Relaxed structures: InGa3P4

Hydrostatic pressure was applied to InGa3P4. The atoms and the lattice relaxed at each pressure.

InGa3P4 (Pm), relaxed in HSE06 (our DFT code):
{"group": "Pm", "cell": {"a": 6.473, "b": 3.924, "c": 6.822, "beta": 90.01}, "sites": [["Ga", "1a", 0.0009, 0, 0.1672], ["Ga", "1a", 0.5002, 0, 0.8378], ["Ga", "1b", 0.5003, 0.5, 0.3286], ["In", "1b", 0.9983, 0.5, 0.6655], ["P", "1a", 0.1357, 0, 0.8497], ["P", "1a", 0.6305, 0, 0.1674], ["P", "1b", 0.1315, 0.5, 0.3187], ["P", "1b", 0.6067, 0.5, 0.6651]]}

InGa3P4 (Pm), relaxed in PBEsol (our DFT code):
{"group": "Pm", "cell": {"a": 6.444, "b": 3.905, "c": 6.786, "beta": 90.01}, "sites": [["Ga", "1a", 0.0004, 0, 0.1675], ["Ga", "1a", 0.5006, 0, 0.838], ["Ga", "1b", 0.5002, 0.5, 0.3285], ["In", "1b", 0.998, 0.5, 0.6652], ["P", "1a", 0.1362, 0, 0.8503], ["P", "1a", 0.6307, 0, 0.1676], ["P", "1b", 0.1318, 0.5, 0.318], ["P", "1b", 0.6061, 0.5, 0.665]]}

InGa3P4 (Pm), relaxed in r2SCAN (our DFT code):
{"group": "Pm", "cell": {"a": 6.468, "b": 3.916, "c": 6.81, "beta": 90.01}, "sites": [["Ga", "1a", 0.0008, 0, 0.1672], ["Ga", "1a", 0.5, 0, 0.838], ["Ga", "1b", 0.5001, 0.5, 0.3285], ["In", "1b", 0.998, 0.5, 0.6653], ["P", "1a", 0.1363, 0, 0.8505], ["P", "1a", 0.6309, 0, 0.1674], ["P", "1b", 0.1319, 0.5, 0.318], ["P", "1b", 0.606, 0.5, 0.6651]]}

InGa3P4 (Pm), relaxed in r2SCAN+D3(BJ)-ATM (our DFT code):
{"group": "Pm", "cell": {"a": 6.446, "b": 3.902, "c": 6.785, "beta": 90.01}, "sites": [["Ga", "1a", 0.0007, 0, 0.1673], ["Ga", "1a", 0.5001, 0, 0.8381], ["Ga", "1b", 0.5001, 0.5, 0.3284], ["In", "1b", 0.9978, 0.5, 0.6652], ["P", "1a", 0.1364, 0, 0.8506], ["P", "1a", 0.631, 0, 0.1674], ["P", "1b", 0.1321, 0.5, 0.3179], ["P", "1b", 0.6059, 0.5, 0.665]]}

InGa3P4 (Pm), relaxed in PBE0 (our DFT code):
{"group": "Pm", "cell": {"a": 6.467, "b": 3.92, "c": 6.816, "beta": 90.01}, "sites": [["Ga", "1a", 0.0009, 0, 0.1672], ["Ga", "1a", 0.5002, 0, 0.8378], ["Ga", "1b", 0.5003, 0.5, 0.3286], ["In", "1b", 0.9982, 0.5, 0.6655], ["P", "1a", 0.1357, 0, 0.8497], ["P", "1a", 0.6305, 0, 0.1673], ["P", "1b", 0.1315, 0.5, 0.3187], ["P", "1b", 0.6067, 0.5, 0.6651]]}

InGa3P4 (Pm), relaxed in WC (SIESTA):
{"group": "Pm", "cell": {"a": 6.49, "b": 3.932, "c": 6.832, "beta": 90.01}, "sites": [["Ga", "1a", 0.0004, 0, 0.1674], ["Ga", "1a", 0.5006, 0, 0.8381], ["Ga", "1b", 0.5002, 0.5, 0.3284], ["In", "1b", 0.9979, 0.5, 0.6653], ["P", "1a", 0.136, 0, 0.8499], ["P", "1a", 0.6307, 0, 0.1676], ["P", "1b", 0.1317, 0.5, 0.3182], ["P", "1b", 0.6064, 0.5, 0.665]]}

InGa3P4 (Pm), at 1.5 GPa, relaxed in HSE06 (our DFT code):
{"group": "Pm", "cell": {"a": 6.437, "b": 3.9, "c": 6.781, "beta": 90.01}, "sites": [["Ga", "1a", 0.0006, 0, 0.1674], ["Ga", "1a", 0.5004, 0, 0.8378], ["Ga", "1b", 0.5003, 0.5, 0.3285], ["In", "1b", 0.998, 0.5, 0.6653], ["P", "1a", 0.1359, 0, 0.8499], ["P", "1a", 0.6306, 0, 0.1674], ["P", "1b", 0.1317, 0.5, 0.3185], ["P", "1b", 0.6065, 0.5, 0.665]]}

InGa3P4 (Pm), at 1.5 GPa, relaxed in PBEsol (our DFT code):
{"group": "Pm", "cell": {"a": 6.408, "b": 3.88, "c": 6.745, "beta": 90.02}, "sites": [["Ga", "1a", 0.0001, 0, 0.1677], ["Ga", "1a", 0.5008, 0, 0.8381], ["Ga", "1b", 0.5002, 0.5, 0.3283], ["In", "1b", 0.9978, 0.5, 0.665], ["P", "1a", 0.1364, 0, 0.8506], ["P", "1a", 0.6308, 0, 0.1676], ["P", "1b", 0.132, 0.5, 0.3178], ["P", "1b", 0.6059, 0.5, 0.6648]]}

InGa3P4 (Pm), at 1.5 GPa, relaxed in r2SCAN (our DFT code):
{"group": "Pm", "cell": {"a": 6.432, "b": 3.892, "c": 6.769, "beta": 90.01}, "sites": [["Ga", "1a", 0.0005, 0, 0.1674], ["Ga", "1a", 0.5002, 0, 0.8381], ["Ga", "1b", 0.5001, 0.5, 0.3284], ["In", "1b", 0.9977, 0.5, 0.6652], ["P", "1a", 0.1365, 0, 0.8507], ["P", "1a", 0.631, 0, 0.1674], ["P", "1b", 0.1321, 0.5, 0.3179], ["P", "1b", 0.6058, 0.5, 0.6649]]}

InGa3P4 (Pm), at 1.5 GPa, relaxed in r2SCAN+D3(BJ)-ATM (our DFT code):
{"group": "Pm", "cell": {"a": 6.411, "b": 3.878, "c": 6.746, "beta": 90.02}, "sites": [["Ga", "1a", 0.0004, 0, 0.1676], ["Ga", "1a", 0.5003, 0, 0.8381], ["Ga", "1b", 0.5001, 0.5, 0.3283], ["In", "1b", 0.9975, 0.5, 0.6651], ["P", "1a", 0.1366, 0, 0.8508], ["P", "1a", 0.6311, 0, 0.1675], ["P", "1b", 0.1323, 0.5, 0.3178], ["P", "1b", 0.6057, 0.5, 0.6648]]}

InGa3P4 (Pm), at 1.5 GPa, relaxed in PBE0 (our DFT code):
{"group": "Pm", "cell": {"a": 6.432, "b": 3.896, "c": 6.776, "beta": 90.01}, "sites": [["Ga", "1a", 0.0006, 0, 0.1675], ["Ga", "1a", 0.5004, 0, 0.8378], ["Ga", "1b", 0.5003, 0.5, 0.3285], ["In", "1b", 0.998, 0.5, 0.6653], ["P", "1a", 0.1359, 0, 0.8499], ["P", "1a", 0.6306, 0, 0.1674], ["P", "1b", 0.1317, 0.5, 0.3186], ["P", "1b", 0.6065, 0.5, 0.665]]}

InGa3P4 (Pm), at 1.5 GPa, relaxed in WC (SIESTA):
{"group": "Pm", "cell": {"a": 6.451, "b": 3.906, "c": 6.789, "beta": 90.02}, "sites": [["Ga", "1a", 0.0001, 0, 0.1678], ["Ga", "1a", 0.5008, 0, 0.8381], ["Ga", "1b", 0.5002, 0.5, 0.3283], ["In", "1b", 0.9978, 0.5, 0.665], ["P", "1a", 0.1362, 0, 0.8502], ["P", "1a", 0.6308, 0, 0.1676], ["P", "1b", 0.132, 0.5, 0.3181], ["P", "1b", 0.6062, 0.5, 0.6648]]}

InGa3P4 (Pm), at 3 GPa, relaxed in HSE06 (our DFT code):
{"group": "Pm", "cell": {"a": 6.403, "b": 3.878, "c": 6.744, "beta": 90.02}, "sites": [["Ga", "1a", 0.0003, 0, 0.1676], ["Ga", "1a", 0.5006, 0, 0.8379], ["Ga", "1b", 0.5003, 0.5, 0.3284], ["In", "1b", 0.9978, 0.5, 0.6652], ["P", "1a", 0.1361, 0, 0.8501], ["P", "1a", 0.6307, 0, 0.1675], ["P", "1b", 0.1319, 0.5, 0.3184], ["P", "1b", 0.6063, 0.5, 0.6649]]}

InGa3P4 (Pm), at 3 GPa, relaxed in PBEsol (our DFT code):
{"group": "Pm", "cell": {"a": 6.374, "b": 3.857, "c": 6.706, "beta": 90.03}, "sites": [["Ga", "1a", 0.501, 0, 0.8382], ["Ga", "1a", 0.9998, 0, 0.1679], ["Ga", "1b", 0.5002, 0.5, 0.3282], ["In", "1b", 0.9975, 0.5, 0.6648], ["P", "1a", 0.1367, 0, 0.8508], ["P", "1a", 0.6309, 0, 0.1677], ["P", "1b", 0.1322, 0.5, 0.3177], ["P", "1b", 0.6057, 0.5, 0.6647]]}

InGa3P4 (Pm), at 3 GPa, relaxed in r2SCAN (our DFT code):
{"group": "Pm", "cell": {"a": 6.399, "b": 3.87, "c": 6.731, "beta": 90.02}, "sites": [["Ga", "1a", 0.0003, 0, 0.1676], ["Ga", "1a", 0.5004, 0, 0.8382], ["Ga", "1b", 0.5001, 0.5, 0.3283], ["In", "1b", 0.9974, 0.5, 0.665], ["P", "1a", 0.1367, 0, 0.8509], ["P", "1a", 0.6311, 0, 0.1675], ["P", "1b", 0.1323, 0.5, 0.3178], ["P", "1b", 0.6056, 0.5, 0.6648]]}

InGa3P4 (Pm), at 3 GPa, relaxed in r2SCAN+D3(BJ)-ATM (our DFT code):
{"group": "Pm", "cell": {"a": 6.379, "b": 3.856, "c": 6.709, "beta": 90.03}, "sites": [["Ga", "1a", 0.0001, 0, 0.1678], ["Ga", "1a", 0.5006, 0, 0.8382], ["Ga", "1b", 0.5001, 0.5, 0.3282], ["In", "1b", 0.9972, 0.5, 0.6649], ["P", "1a", 0.1368, 0, 0.851], ["P", "1a", 0.6312, 0, 0.1675], ["P", "1b", 0.1325, 0.5, 0.3177], ["P", "1b", 0.6055, 0.5, 0.6647]]}

InGa3P4 (Pm), at 3 GPa, relaxed in PBE0 (our DFT code):
{"group": "Pm", "cell": {"a": 6.399, "b": 3.874, "c": 6.739, "beta": 90.02}, "sites": [["Ga", "1a", 0.0003, 0, 0.1677], ["Ga", "1a", 0.5006, 0, 0.8379], ["Ga", "1b", 0.5003, 0.5, 0.3284], ["In", "1b", 0.9977, 0.5, 0.6652], ["P", "1a", 0.1361, 0, 0.8501], ["P", "1a", 0.6307, 0, 0.1674], ["P", "1b", 0.1319, 0.5, 0.3185], ["P", "1b", 0.6063, 0.5, 0.6648]]}

InGa3P4 (Pm), at 3 GPa, relaxed in WC (SIESTA):
{"group": "Pm", "cell": {"a": 6.416, "b": 3.882, "c": 6.748, "beta": 90.02}, "sites": [["Ga", "1a", 0.5011, 0, 0.8382], ["Ga", "1a", 0.9998, 0, 0.168], ["Ga", "1b", 0.5001, 0.5, 0.3281], ["In", "1b", 0.9975, 0.5, 0.6649], ["P", "1a", 0.1365, 0, 0.8505], ["P", "1a", 0.6309, 0, 0.1677], ["P", "1b", 0.1322, 0.5, 0.318], ["P", "1b", 0.606, 0.5, 0.6647]]}

InGa3P4 (Pm), at 6 GPa, relaxed in HSE06 (our DFT code):
{"group": "Pm", "cell": {"a": 6.344, "b": 3.837, "c": 6.676, "beta": 90.03}, "sites": [["Ga", "1a", 0.501, 0, 0.838], ["Ga", "1a", 0.9999, 0, 0.168], ["Ga", "1b", 0.5003, 0.5, 0.3282], ["In", "1b", 0.9973, 0.5, 0.6649], ["P", "1a", 0.1365, 0, 0.8505], ["P", "1a", 0.6309, 0, 0.1675], ["P", "1b", 0.1323, 0.5, 0.3182], ["P", "1b", 0.6059, 0.5, 0.6646]]}

InGa3P4 (Pm), at 6 GPa, relaxed in PBEsol (our DFT code):
{"group": "Pm", "cell": {"a": 6.314, "b": 3.816, "c": 6.637, "beta": 90.04}, "sites": [["Ga", "1a", 0.5014, 0, 0.8383], ["Ga", "1a", 0.9993, 0, 0.1683], ["Ga", "1b", 0.5001, 0.5, 0.328], ["In", "1b", 0.9969, 0.5, 0.6645], ["P", "1a", 0.1372, 0, 0.8512], ["P", "1a", 0.6311, 0, 0.1678], ["P", "1b", 0.1327, 0.5, 0.3175], ["P", "1b", 0.6053, 0.5, 0.6644]]}

InGa3P4 (Pm), at 6 GPa, relaxed in r2SCAN (our DFT code):
{"group": "Pm", "cell": {"a": 6.34, "b": 3.829, "c": 6.663, "beta": 90.04}, "sites": [["Ga", "1a", 0.5008, 0, 0.8383], ["Ga", "1a", 0.9998, 0, 0.168], ["Ga", "1b", 0.5001, 0.5, 0.3281], ["In", "1b", 0.9969, 0.5, 0.6647], ["P", "1a", 0.1371, 0, 0.8513], ["P", "1a", 0.6313, 0, 0.1676], ["P", "1b", 0.1327, 0.5, 0.3176], ["P", "1b", 0.6052, 0.5, 0.6645]]}

InGa3P4 (Pm), at 6 GPa, relaxed in r2SCAN+D3(BJ)-ATM (our DFT code):
{"group": "Pm", "cell": {"a": 6.321, "b": 3.816, "c": 6.643, "beta": 90.04}, "sites": [["Ga", "1a", 0.5009, 0, 0.8383], ["Ga", "1a", 0.9996, 0, 0.1681], ["Ga", "1b", 0.5001, 0.5, 0.328], ["In", "1b", 0.9967, 0.5, 0.6646], ["P", "1a", 0.1373, 0, 0.8514], ["P", "1a", 0.6314, 0, 0.1676], ["P", "1b", 0.1329, 0.5, 0.3175], ["P", "1b", 0.6051, 0.5, 0.6644]]}

InGa3P4 (Pm), at 6 GPa, relaxed in PBE0 (our DFT code):
{"group": "Pm", "cell": {"a": 6.341, "b": 3.834, "c": 6.672, "beta": 90.03}, "sites": [["Ga", "1a", 0.501, 0, 0.838], ["Ga", "1a", 0.9999, 0, 0.168], ["Ga", "1b", 0.5003, 0.5, 0.3282], ["In", "1b", 0.9972, 0.5, 0.6649], ["P", "1a", 0.1365, 0, 0.8505], ["P", "1a", 0.6309, 0, 0.1675], ["P", "1b", 0.1323, 0.5, 0.3183], ["P", "1b", 0.606, 0.5, 0.6646]]}

InGa3P4 (Pm), at 6 GPa, relaxed in WC (SIESTA):
{"group": "Pm", "cell": {"a": 6.355, "b": 3.839, "c": 6.676, "beta": 90.03}, "sites": [["Ga", "1a", 0.5014, 0, 0.8384], ["Ga", "1a", 0.9994, 0, 0.1683], ["Ga", "1b", 0.5002, 0.5, 0.328], ["In", "1b", 0.9968, 0.5, 0.6646], ["P", "1a", 0.1369, 0, 0.8508], ["P", "1a", 0.6311, 0, 0.1678], ["P", "1b", 0.1326, 0.5, 0.3178], ["P", "1b", 0.6056, 0.5, 0.6644]]}
